Relaxed structures: CuRu4Ni3

In CuRu4Ni3, a fraction x of the Cu atoms was replaced by Ir. Every composition used one cell of 16 atoms with 2 of these sites, and the atoms and the lattice relaxed.

CuRu4Ni3 (P2/m), relaxed in r2SCAN+rVV10:
{"group": "P2/m", "cell": {"a": 4.499, "b": 2.592, "c": 8.481, "beta": 99.19}, "sites": [["Cu", "1b", 0, 0.5, 0], ["Ni", "1d", 0.5, 0, 0], ["Ni", "2n", 0.2458, 0.5, 0.7526], ["Ru", "1c", 0, 0, 0.5], ["Ru", "1h", 0.5, 0.5, 0.5], ["Ru", "2m", 0.258, 0, 0.2465]]}

CuRu4Ni3 (P2/m), relaxed in HSE12:
{"group": "P2/m", "cell": {"a": 4.502, "b": 2.573, "c": 8.496, "beta": 99.02}, "sites": [["Cu", "1b", 0, 0.5, 0], ["Ni", "1d", 0.5, 0, 0], ["Ni", "2n", 0.2471, 0.5, 0.7516], ["Ru", "1c", 0, 0, 0.5], ["Ru", "1h", 0.5, 0.5, 0.5], ["Ru", "2m", 0.2611, 0, 0.2498]]}

CuIrRu8Ni6 (C2/m), relaxed in PBEsol:
{"group": "C2/m", "cell": {"a": 8.983, "b": 5.206, "c": 8.992, "beta": 110.11}, "sites": [["Cu", "2b", 0, 0.5, 0], ["Ir", "2a", 0, 0, 0], ["Ni", "4e", 0.25, 0.25, 0], ["Ni", "4i", 0.2473, 0, 0.249], ["Ni", "4i", 0.2495, 0.5, 0.2511], ["Ru", "2c", 0, 0, 0.5], ["Ru", "2d", 0, 0.5, 0.5], ["Ru", "4f", 0.25, 0.25, 0.5], ["Ru", "8j", 0.0036, 0.251, 0.7517]]}

CuIrRu8Ni6 (C2/m), relaxed in r2SCAN+rVV10:
{"group": "C2/m", "cell": {"a": 8.991, "b": 5.21, "c": 9.003, "beta": 110.18}, "sites": [["Cu", "2b", 0, 0.5, 0], ["Ir", "2a", 0, 0, 0], ["Ni", "4e", 0.25, 0.25, 0], ["Ni", "4i", 0.2471, 0, 0.2488], ["Ni", "4i", 0.2494, 0.5, 0.2504], ["Ru", "2c", 0, 0, 0.5], ["Ru", "2d", 0, 0.5, 0.5], ["Ru", "4f", 0.25, 0.25, 0.5], ["Ru", "8j", 0.0038, 0.2511, 0.7519]]}

CuIrRu8Ni6 (C2/m), relaxed in HSE06:
{"group": "C2/m", "cell": {"a": 8.985, "b": 5.199, "c": 9.005, "beta": 110.27}, "sites": [["Cu", "2b", 0, 0.5, 0], ["Ir", "2a", 0, 0, 0], ["Ni", "4e", 0.25, 0.25, 0], ["Ni", "4i", 0.2477, 0, 0.25], ["Ni", "4i", 0.2497, 0.5, 0.2509], ["Ru", "2c", 0, 0, 0.5], ["Ru", "2d", 0, 0.5, 0.5], ["Ru", "4f", 0.25, 0.25, 0.5], ["Ru", "8j", 0.0033, 0.2479, 0.7501]]}

CuIrRu8Ni6 (C2/m), relaxed in HSE12:
{"group": "C2/m", "cell": {"a": 8.965, "b": 5.187, "c": 8.988, "beta": 110.23}, "sites": [["Cu", "2b", 0, 0.5, 0], ["Ir", "2a", 0, 0, 0], ["Ni", "4e", 0.25, 0.25, 0], ["Ni", "4i", 0.2478, 0, 0.2501], ["Ni", "4i", 0.2499, 0, 0.7499], ["Ru", "2c", 0, 0, 0.5], ["Ru", "2d", 0, 0.5, 0.5], ["Ru", "4f", 0.25, 0.25, 0.5], ["Ru", "8j", 0.0029, 0.2476, 0.7497]]}

IrRu4Ni3 (P2/m), relaxed in HSE12:
{"group": "P2/m", "cell": {"a": 4.45, "b": 2.621, "c": 8.615, "beta": 99.16}, "sites": [["Ir", "1b", 0, 0.5, 0], ["Ni", "1d", 0.5, 0, 0], ["Ni", "2n", 0.2512, 0.5, 0.7454], ["Ru", "1c", 0, 0, 0.5], ["Ru", "1h", 0.5, 0.5, 0.5], ["Ru", "2m", 0.2482, 0, 0.2499]]}
